Relaxed structures: Nb5Ir7

In Nb5Ir7, one Ir atom in 14 (site 5 of 5) was replaced by Fe, Cu or Ag. All runs used one cell of 24 atoms, in which the atoms and the lattice relaxed.

Nb5Ir7 (Pmm2), relaxed in HSE06:
{"group": "Pmm2", "cell": {"a": 2.813, "b": 13.642, "c": 4.808}, "sites": [["Ir", "1b", 0, 0.5, 0.0728], ["Ir", "1c", 0.5, 0, 0.5079], ["Ir", "1d", 0.5, 0.5, 0.557], ["Ir", "2h", 0.5, 0.1707, 0.8721], ["Ir", "2h", 0.5, 0.3367, 0.2237], ["Nb", "1a", 0, 0, 0.9955], ["Nb", "2g", 0, 0.1657, 0.3767], ["Nb", "2g", 0, 0.3411, 0.741]]}

Fe substituting for Ir (site 5 of 5) in Nb5Ir7 (Pmm2), 1 in 14, spin-polarized, relaxed in r2SCAN:
24
Lattice="-2.8274 0.0069 -4.8187 2.8274 0.0069 -4.8187 0 -13.6853 0.0195" pbc="T T T"
Ir 0.017 -6.858 -9.281
Nb -0.013 -11.405 -7.829
Nb 0.001 -2.266 -7.832
Ir -1.414 0.007 -7.19
Ir 1.414 0.009 -7.201
Ir -1.414 -6.842 -6.951
Ir 1.414 -6.852 -6.947
Nb 0 -4.66 -6.051
Nb -0.006 -9.024 -6.048
Ir -1.414 -11.329 -5.401
Ir 1.414 -11.325 -5.449
Ir -1.414 -2.337 -5.441
Ir 1.414 -2.321 -5.438
Nb 0.006 -13.667 -4.814
Ir -0.017 -6.865 -4.462
Ir 1.414 -9.072 -3.703
Fe -1.414 -9.019 -3.71
Ir -1.414 -4.596 -3.707
Ir 1.414 -4.578 -3.718
Nb 0.013 -11.411 -3.011
Nb -0.001 -2.272 -3.013
Nb 0.006 -9.031 -1.229
Nb 0 -4.667 -1.232
Nb -0.006 -13.674 0.005

Fe substituting for Ir (site 5 of 5) in Nb5Ir7 (Pmm2), 1 in 14, spin-polarized, relaxed in PBEsol:
24
Lattice="-2.8088 -0.0026 -4.7885 2.8088 -0.0026 -4.7885 0 -13.5744 -0.0073" pbc="T T T"
Nb -0.003 -0.006 -9.555
Ir 0.017 -6.825 -9.243
Nb -0.002 -11.306 -7.799
Nb 0.001 -2.252 -7.776
Ir -1.404 -13.565 -7.13
Ir 1.404 -13.568 -7.133
Ir -1.404 -6.805 -6.915
Ir 1.404 -6.822 -6.922
Nb 0 -4.623 -6.06
Nb -0.006 -8.976 -6.038
Ir -1.404 -11.259 -5.381
Ir 1.404 -11.261 -5.417
Ir -1.404 -2.319 -5.398
Ir 1.404 -2.312 -5.397
Nb 0.003 -0.004 -4.767
Ir -0.017 -6.822 -4.455
Ir 1.404 -9.005 -3.707
Fe -1.404 -8.939 -3.747
Ir -1.404 -4.574 -3.719
Ir 1.404 -4.57 -3.723
Nb 0.002 -11.304 -3.011
Nb -0.001 -2.25 -2.987
Nb 0 -4.621 -1.272
Nb 0.006 -8.974 -1.25

Cu substituting for Ir (site 5 of 5) in Nb5Ir7 (Pmm2), 1 in 14, relaxed in r2SCAN:
24
Lattice="-2.8271 0.0153 -4.8206 2.8271 0.0153 -4.8206 0 -13.664 0.0434" pbc="T T T"
Ir 0.017 -6.827 -9.285
Nb -0.014 -11.359 -7.816
Nb -0.002 -2.244 -7.822
Ir 1.414 -13.639 -7.157
Ir -1.414 -13.634 -7.143
Ir -1.414 -6.816 -6.959
Ir 1.414 -6.832 -6.959
Nb 0.002 -8.998 -6.04
Nb 0.002 -4.657 -6.043
Ir -1.414 -11.298 -5.378
Ir 1.414 -11.299 -5.435
Ir -1.414 -2.317 -5.428
Ir 1.414 -2.312 -5.433
Nb 0.01 -13.628 -4.789
Nb 2.817 -13.628 -4.789
Ir -0.017 -6.842 -4.465
Ir 1.414 -9.066 -3.669
Cu -1.414 -9.046 -3.691
Ir -1.414 -4.571 -3.703
Ir 1.414 -4.566 -3.707
Nb 0.014 -11.374 -2.995
Nb 0.002 -2.259 -3.002
Nb -0.002 -9.013 -1.22
Nb -0.002 -4.673 -1.222

Cu substituting for Ir (site 5 of 5) in Nb5Ir7 (Pmm2), 1 in 14, relaxed in PBEsol:
24
Lattice="-2.8089 0.0105 -4.7962 2.8089 0.0105 -4.7962 0 -13.5796 0.0297" pbc="T T T"
Nb -0.008 -13.544 -9.539
Ir 0.015 -6.788 -9.261
Nb -0.011 -11.299 -7.778
Nb -0.001 -2.23 -7.777
Ir -1.404 -13.553 -7.094
Ir 1.404 -13.558 -7.108
Ir -1.404 -6.783 -6.933
Ir 1.404 -6.796 -6.936
Nb 0.001 -8.96 -6.035
Nb 0.002 -4.618 -6.048
Ir -1.404 -11.24 -5.357
Ir 1.404 -11.246 -5.4
Ir -1.404 -2.303 -5.394
Ir 1.404 -2.297 -5.395
Nb 0.008 -13.555 -4.743
Ir -0.015 -6.799 -4.464
Cu -1.404 -8.994 -3.693
Ir 1.404 -9.009 -3.675
Ir -1.404 -4.556 -3.711
Ir 1.404 -4.555 -3.715
Nb 0.011 -11.309 -2.982
Nb 0.001 -2.241 -2.98
Nb -0.002 -4.629 -1.251
Nb -0.001 -8.97 -1.239

Cu substituting for Ir (site 5 of 5) in Nb5Ir7 (Pmm2), 1 in 14, relaxed in HSE06:
24
Lattice="-2.8115 0.0125 -4.8002 2.8115 0.0125 -4.8002 0 -13.6368 0.0354" pbc="T T T"
Ir 0.017 -6.821 -9.237
Nb -0.021 -11.341 -7.791
Nb -0.005 -2.249 -7.807
Ir 1.406 -13.616 -7.156
Ir -1.406 -13.613 -7.15
Ir -1.406 -6.797 -6.934
Ir 1.406 -6.818 -6.923
Nb 0 -8.963 -5.991
Nb 0.001 -4.669 -5.992
Ir -1.406 -11.289 -5.368
Ir 1.406 -11.263 -5.436
Ir -1.406 -2.321 -5.422
Ir 1.406 -2.323 -5.435
Nb 0.014 -13.608 -4.816
Ir -0.017 -6.833 -4.437
Cu -1.406 -9.04 -3.659
Ir -1.406 -4.558 -3.681
Ir 1.406 -4.534 -3.676
Ir 1.406 -9.055 -3.626
Nb 0.021 -11.354 -2.991
Nb 0.005 -2.261 -3.006
Nb 0 -8.976 -1.191
Nb -0.001 -4.682 -1.192
Nb -0.014 -13.62 -0.016

Ag substituting for Ir (site 5 of 5) in Nb5Ir7 (Pmm2), 1 in 14, relaxed in r2SCAN:
24
Lattice="-2.8319 0.0209 -4.8415 2.8319 0.0209 -4.8415 0 -13.724 0.0593" pbc="T T T"
Ir -0.005 -6.805 -9.336
Nb -0.002 -2.252 -7.854
Nb -0.025 -11.458 -7.814
Ir -1.416 0.006 -7.213
Ir 1.416 0.01 -7.223
Ir -1.416 -6.822 -6.996
Ir 1.416 -6.805 -6.972
Nb 0.002 -9.019 -6.074
Nb 0.001 -4.651 -6.056
Ir 1.416 -2.31 -5.452
Ir -1.416 -11.367 -5.406
Ir 1.416 -11.342 -5.436
Ir -1.416 -2.309 -5.439
Nb 0.01 -13.68 -4.793
Nb 2.822 -13.68 -4.793
Ir 0.005 -6.826 -4.494
Ag -1.416 -9.12 -3.692
Ir 1.416 -9.107 -3.681
Ir -1.416 -4.587 -3.723
Ir 1.416 -4.559 -3.705
Nb 0.025 -11.479 -2.973
Nb 0.002 -2.273 -3.013
Nb -0.002 -9.04 -1.232
Nb -0.001 -4.672 -1.215

Ag substituting for Ir (site 5 of 5) in Nb5Ir7 (Pmm2), 1 in 14, relaxed in PBEsol:
24
Lattice="-2.813 0.0134 -4.8164 2.813 0.0134 -4.8164 0 -13.6402 0.0379" pbc="T T T"
Nb -0.008 -13.6 -9.567
Ir -0.005 -6.773 -9.314
Nb -0.021 -11.399 -7.78
Nb -0.001 -2.242 -7.809
Ir 1.406 0.006 -7.156
Ir -1.406 0.002 -7.146
Ir -1.406 -6.796 -6.971
Ir 1.406 -6.776 -6.952
Nb 0.002 -8.988 -6.072
Nb 0.002 -4.615 -6.068
Ir -1.406 -11.312 -5.386
Ir 1.406 -11.292 -5.404
Ir -1.406 -2.301 -5.408
Ir 1.406 -2.299 -5.414
Nb 0.008 -13.613 -4.751
Ir 0.005 -6.786 -4.498
Ag -1.406 -9.067 -3.699
Ir 1.406 -9.05 -3.692
Ir -1.406 -4.574 -3.735
Ir 1.406 -4.554 -3.723
Nb 0.021 -11.412 -2.964
Nb 0.001 -2.255 -2.993
Nb -0.002 -9.001 -1.255
Nb -0.002 -4.628 -1.252

Ag substituting for Ir (site 5 of 5) in Nb5Ir7 (Pmm2), 1 in 14, relaxed in HSE06:
24
Lattice="-2.8157 0.0246 -4.8241 2.8157 0.0246 -4.8241 0 -13.6861 0.0696" pbc="T T T"
Ir -0.003 -6.783 -9.292
Nb -0.031 -11.422 -7.775
Nb -0.005 -2.244 -7.833
Ir -1.408 0.008 -7.204
Ir 1.408 0.011 -7.208
Ir -1.408 -6.789 -6.979
Ir 1.408 -6.778 -6.947
Nb 0.001 -8.971 -6.029
Nb 0.001 -4.651 -6.005
Ir -1.408 -11.336 -5.381
Ir 1.408 -11.296 -5.423
Ir -1.408 -2.299 -5.421
Ir 1.408 -2.31 -5.446
Nb 0.014 -13.634 -4.795
Ir 0.003 -6.807 -4.468
Ag -1.408 -9.102 -3.661
Ir -1.408 -4.563 -3.695
Ir 1.408 -4.522 -3.668
Ir 1.408 -9.087 -3.642
Nb 0.031 -11.447 -2.951
Nb 0.005 -2.269 -3.009
Nb -0.001 -8.996 -1.204
Nb -0.001 -4.676 -1.181
Nb -0.014 -13.658 0.029
